Relaxed structures: TaNbWMo

In TaNbWMo, a fraction x of the Nb atoms was replaced by V. Every composition used one cell of 16 atoms with 4 of these sites, and the atoms and the lattice relaxed.

Ta4Nb3VW4Mo4 (Amm2), relaxed in PBEsol (VASP):
{"group": "Amm2", "cell": {"a": 6.369, "b": 6.372, "c": 12.738}, "sites": [["Mo", "8f", 0.2479, 0.2477, 0.1258], ["Nb", "2a", 0, 0, 0.5003], ["Nb", "2b", 0.5, 0, 0.2481], ["Nb", "2b", 0.5, 0, 0.501], ["Ta", "2a", 0, 0, 0.0011], ["Ta", "2a", 0, 0, 0.7495], ["Ta", "2b", 0.5, 0, 0.7496], ["Ta", "2b", 0.5, 0, 0.9994], ["V", "2a", 0, 0, 0.2494], ["W", "8f", 0.2476, 0.2462, 0.3735]]}

Ta2NbVW2Mo2 (Cmcm), relaxed in PBEsol (VASP):
{"group": "Cmcm", "cell": {"a": 6.339, "b": 12.666, "c": 6.334}, "sites": [["Mo", "8d", 0.25, 0.25, 0], ["Nb", "4c", 0, 0.3739, 0.25], ["Ta", "4c", 0, 0.1247, 0.25], ["Ta", "4c", 0, 0.1267, 0.75], ["V", "4c", 0, 0.3752, 0.75], ["W", "8e", 0.2438, 0.5, 0]]}

Ta4NbV3W4Mo4 (Amm2), relaxed in PBEsol (VASP):
{"group": "Amm2", "cell": {"a": 6.302, "b": 6.299, "c": 12.587}, "sites": [["Mo", "8f", 0.2482, 0.2474, 0.8741], ["Nb", "2b", 0.5, 0, 0.4989], ["Ta", "2a", 0, 0, 0.2522], ["Ta", "2a", 0, 0, 0.9992], ["Ta", "2b", 0.5, 0, 0.2499], ["Ta", "2b", 0.5, 0, 0.9991], ["V", "2a", 0, 0, 0.5013], ["V", "2a", 0, 0, 0.7506], ["V", "2b", 0.5, 0, 0.7508], ["W", "8f", 0.2471, 0.2406, 0.6265]]}

TaVWMo (Cmmm), relaxed in r2SCAN (VASP):
{"group": "Cmmm", "cell": {"a": 6.298, "b": 12.594, "c": 3.157}, "sites": [["Mo", "4f", 0.25, 0.25, 0.5], ["Ta", "4i", 0, 0.1263, 0], ["V", "4i", 0, 0.3752, 0], ["W", "4h", 0.2372, 0.5, 0.5]]}

TaVWMo (Cmmm), relaxed in PBEsol (VASP):
{"group": "Cmmm", "cell": {"a": 6.26, "b": 12.505, "c": 3.135}, "sites": [["Mo", "4f", 0.25, 0.25, 0.5], ["Ta", "4i", 0, 0.1262, 0], ["V", "4i", 0, 0.375, 0], ["W", "4h", 0.2376, 0.5, 0.5]]}
